SmCr2Cu2Al (P6/mmm)

The starting structure is that of EuPd2Al3 (P6/mmm), with Eu replaced by Sm, the Al on one of its sites replaced by Cr, and Pd replaced by Cu.

Method
VASP relaxed the atoms and the lattice in PBE, with PBE PAW potentials (Al, Cr_pv, Cu, Sm_3), a 520 eV cutoff, Gaussian smearing of 0.1 eV and 4×4×6 k-points along the computed cell's own vectors. The spins are collinear and spin–orbit coupling is left out, so no moment has an orbital part. An atom's moment is the part within a sphere round it, so the atoms' moments needn't add up to the cell's. In a test, such moments on V to Ni lay typically 0.2 to 0.4 μB from measured ordered moments. In a test, a search of spin orders like the one below ended with antiparallel spins for three in four known antiferromagnets, and with parallel ones for seven in eight ferromagnets.

Computing times, on virtual CPUs of a shared server
Method | k-points | Work | Runs | Total CPU time
PBE (VASP) | 4×4×6 | 1 cell of 18 atoms, relaxed | 11 | 7.7 h
A total includes any relaxation, mostly from another method's geometry, and further runs for band edges, spin states, other properties or references, whose cells and meshes can differ.

The 4f electrons of Sm are frozen in the core, as in Sm³⁺, so no computed moment includes theirs. By Hund's rules the free ion has 0.71 μB, from spin and orbit together, and a crystal's field can lower that. The PBE formation energy is against the pure elements, each relaxed by the same method, and has no fitted corrections. In a test on known compounds, such values lay typically 0.05 eV per atom from measured enthalpies, and over 0.18 in one case of ten. It doesn't show whether the crystal is stable against other compounds.

Structure
The crystal is hexagonal (P6/mmm). Its 18-atom cell in JSON:
{"lattice_angstrom": [[9.0761, 0.0, 0.0], [-4.538, 7.8601, 0.0], [0.0, 0.0, 4.297]], "species": ["Al", "Al", "Al", "Cr", "Cr", "Cr", "Cr", "Cr", "Cr", "Cu", "Cu", "Cu", "Cu", "Cu", "Cu", "Sm", "Sm", "Sm"], "fractional": [[0.5, 0.5, 0.0], [0.5, 0.0, 0.0], [0.0, 0.5, 0.0], [0.7127, 0.7127, 0.5], [0.2873, 0.0, 0.5], [0.0, 0.2873, 0.5], [0.2873, 0.2873, 0.5], [0.7127, 0.0, 0.5], [0.0, 0.7127, 0.5], [0.8116, 0.1884, 0.0], [0.8116, 0.6231, 0.0], [0.3769, 0.1884, 0.0], [0.1884, 0.8116, 0.0], [0.6231, 0.8116, 0.0], [0.1884, 0.3769, 0.0], [0.6667, 0.3333, 0.5], [0.3333, 0.6667, 0.5], [0.0, 0.0, 0.0]]}

Spin moments in μB, without the 4f electrons of Sm, in the same order of atoms:
PBE: 0.00 0.00 0.00 3.05 3.05 3.05 −3.05 −3.05 −3.05 0.00 0.00 0.00 0.00 0.00 0.00 0.00 0.00 0.00

Results
Property | Method and value
Net spin moment of the 18-atom cell, without the 4f electrons of Sm | PBE gives 0.00 μB
Formation energy | PBE gives −0.001 eV/atom
Volume | PBE gives 17.03 Å³ per atom

In PBE the state given has antiparallel spins that cancel, and no gap or one of under 0.1 eV. Its spins started with sizes of 3 μB on Cr. The crystal was first relaxed from a start with parallel spins, and two other patterns of signs were then tried at that geometry. The lower lay 175 meV per atom of Cr below the first state, so it was relaxed in its turn and is the one given. The first had no atom with a moment of 0.1 μB or more, with a net moment of 0.00 μB for this cell. An order that wasn't tried may lie lower. The relaxation kept the symmetry of the atoms and their starting spins. Any distortions of under 0.02 Å were then averaged out.